Relaxed structures: Ag2SnSe2Te

Hydrostatic pressure was applied to Ag2SnSe2Te. The atoms and the lattice relaxed at each pressure.

Ag2SnSe2Te (Cmc21), relaxed in PBEsol (GPAW):
{"group": "Cmc2_1", "cell": {"a": 12.737, "b": 7.512, "c": 7.18}, "sites": [["Ag", "8b", 0.172, 0.1587, 0.4991], ["Se", "8b", 0.1702, 0.1629, 0.1373], ["Sn", "4a", 0, 0.3131, 0.0442], ["Te", "4a", 0, 0.3258, 0.6488]]}

Ag2SnSe2Te (Cmc21), relaxed in GAM (VASP):
{"group": "Cmc2_1", "cell": {"a": 13.375, "b": 7.9, "c": 7.532}, "sites": [["Ag", "8b", 0.1737, 0.1531, 0.4997], ["Se", "8b", 0.1623, 0.1734, 0.1333], ["Sn", "4a", 0, 0.3195, 0.0426], ["Te", "4a", 0, 0.3342, 0.6573]]}

Ag2SnSe2Te (Cmc21), relaxed in PBE0-1/3 (VASP):
{"group": "Cmc2_1", "cell": {"a": 12.908, "b": 7.626, "c": 7.237}, "sites": [["Ag", "8b", 0.1722, 0.1549, 0.4999], ["Se", "8b", 0.1649, 0.1704, 0.134], ["Sn", "4a", 0, 0.3173, 0.0437], ["Te", "4a", 0, 0.3331, 0.6543]]}

Ag2SnSe2Te (Cmc21), relaxed in PBEsol+D3(BJ) (SIESTA):
{"group": "Cmc2_1", "cell": {"a": 12.386, "b": 7.506, "c": 7.172}, "sites": [["Ag", "8b", 0.1645, 0.163, 0.4901], ["Se", "8b", 0.178, 0.1516, 0.1344], ["Sn", "4a", 0, 0.3008, 0.0557], ["Te", "4a", 0, 0.3384, 0.6611]]}

Ag2SnSe2Te (Cmc21), at 0.5 GPa, relaxed in HSE06 (VASP):
{"group": "Cmc2_1", "cell": {"a": 12.893, "b": 7.614, "c": 7.25}, "sites": [["Ag", "8b", 0.172, 0.1552, 0.4991], ["Se", "8b", 0.1661, 0.1693, 0.1347], ["Sn", "4a", 0, 0.3167, 0.0441], ["Te", "4a", 0, 0.3314, 0.654]]}

Ag2SnSe2Te (Cmc21), at 0.5 GPa, relaxed in r2SCAN (VASP):
{"group": "Cmc2_1", "cell": {"a": 12.83, "b": 7.58, "c": 7.256}, "sites": [["Ag", "8b", 0.1726, 0.1553, 0.4983], ["Se", "8b", 0.1677, 0.1674, 0.1363], ["Sn", "4a", 0, 0.3161, 0.044], ["Te", "4a", 0, 0.3276, 0.6526]]}

Ag2SnSe2Te (Cmc21), at 0.5 GPa, relaxed in GAM (VASP):
{"group": "Cmc2_1", "cell": {"a": 13.295, "b": 7.857, "c": 7.496}, "sites": [["Ag", "8b", 0.1734, 0.1531, 0.4997], ["Se", "8b", 0.1629, 0.1732, 0.1336], ["Sn", "4a", 0, 0.3196, 0.0425], ["Te", "4a", 0, 0.3331, 0.6568]]}

Ag2SnSe2Te (Cmc21), at 0.5 GPa, relaxed in PBE0-1/3 (VASP):
{"group": "Cmc2_1", "cell": {"a": 12.847, "b": 7.595, "c": 7.217}, "sites": [["Ag", "8b", 0.1719, 0.1542, 0.4993], ["Se", "8b", 0.1656, 0.1704, 0.1342], ["Sn", "4a", 0, 0.3173, 0.0442], ["Te", "4a", 0, 0.3325, 0.6546]]}

Ag2SnSe2Te (Cmc21), at 1 GPa, relaxed in HSE06 (VASP):
{"group": "Cmc2_1", "cell": {"a": 12.837, "b": 7.584, "c": 7.229}, "sites": [["Ag", "8b", 0.1718, 0.1551, 0.4987], ["Se", "8b", 0.1666, 0.169, 0.1349], ["Sn", "4a", 0, 0.3167, 0.0444], ["Te", "4a", 0, 0.3308, 0.6542]]}

Ag2SnSe2Te (Cmc21), at 1 GPa, relaxed in PBEsol (GPAW):
{"group": "Cmc2_1", "cell": {"a": 12.636, "b": 7.463, "c": 7.145}, "sites": [["Ag", "8b", 0.1714, 0.1582, 0.4979], ["Se", "8b", 0.1712, 0.1625, 0.1374], ["Sn", "4a", 0, 0.313, 0.0453], ["Te", "4a", 0, 0.3255, 0.6499]]}

Ag2SnSe2Te (Cmc21), at 1 GPa, relaxed in r2SCAN (VASP):
{"group": "Cmc2_1", "cell": {"a": 12.777, "b": 7.552, "c": 7.237}, "sites": [["Ag", "8b", 0.1723, 0.1546, 0.4978], ["Se", "8b", 0.1682, 0.1675, 0.1365], ["Sn", "4a", 0, 0.3164, 0.0443], ["Te", "4a", 0, 0.3269, 0.6529]]}

Ag2SnSe2Te (Cmc21), at 1 GPa, relaxed in GAM (VASP):
{"group": "Cmc2_1", "cell": {"a": 13.224, "b": 7.815, "c": 7.463}, "sites": [["Ag", "8b", 0.1732, 0.1529, 0.4994], ["Se", "8b", 0.1634, 0.173, 0.1339], ["Sn", "4a", 0, 0.3198, 0.0426], ["Te", "4a", 0, 0.3322, 0.6566]]}

Ag2SnSe2Te (Cmc21), at 1 GPa, relaxed in PBE0-1/3 (VASP):
{"group": "Cmc2_1", "cell": {"a": 12.792, "b": 7.566, "c": 7.197}, "sites": [["Ag", "8b", 0.1717, 0.154, 0.4989], ["Se", "8b", 0.1661, 0.1702, 0.1344], ["Sn", "4a", 0, 0.3172, 0.0444], ["Te", "4a", 0, 0.332, 0.6547]]}

Ag2SnSe2Te (Cmc21), at 1.5 GPa, relaxed in HSE06 (VASP):
{"group": "Cmc2_1", "cell": {"a": 12.783, "b": 7.556, "c": 7.21}, "sites": [["Ag", "8b", 0.1716, 0.1548, 0.4983], ["Se", "8b", 0.167, 0.1688, 0.1351], ["Sn", "4a", 0, 0.3167, 0.0447], ["Te", "4a", 0, 0.3304, 0.6543]]}

Ag2SnSe2Te (Cmc21), at 1.5 GPa, relaxed in PBEsol (GPAW):
{"group": "Cmc2_1", "cell": {"a": 12.586, "b": 7.44, "c": 7.131}, "sites": [["Ag", "8b", 0.171, 0.1579, 0.4972], ["Se", "8b", 0.1717, 0.1624, 0.1374], ["Sn", "4a", 0, 0.313, 0.0459], ["Te", "4a", 0, 0.3253, 0.6507]]}

Ag2SnSe2Te (Cmc21), at 1.5 GPa, relaxed in r2SCAN (VASP):
{"group": "Cmc2_1", "cell": {"a": 12.724, "b": 7.526, "c": 7.221}, "sites": [["Ag", "8b", 0.1719, 0.1543, 0.4971], ["Se", "8b", 0.1687, 0.1675, 0.1366], ["Sn", "4a", 0, 0.3165, 0.0448], ["Te", "4a", 0, 0.3264, 0.6535]]}

Ag2SnSe2Te (Cmc21), at 1.5 GPa, relaxed in GAM (VASP):
{"group": "Cmc2_1", "cell": {"a": 13.156, "b": 7.776, "c": 7.434}, "sites": [["Ag", "8b", 0.173, 0.1526, 0.4989], ["Se", "8b", 0.1639, 0.1729, 0.1343], ["Sn", "4a", 0, 0.32, 0.0429], ["Te", "4a", 0, 0.3312, 0.6565]]}

Ag2SnSe2Te (Cmc21), at 1.5 GPa, relaxed in PBE0-1/3 (VASP):
{"group": "Cmc2_1", "cell": {"a": 12.74, "b": 7.54, "c": 7.179}, "sites": [["Ag", "8b", 0.1715, 0.1537, 0.4986], ["Se", "8b", 0.1666, 0.17, 0.1346], ["Sn", "4a", 0, 0.3173, 0.0447], ["Te", "4a", 0, 0.3315, 0.6548]]}
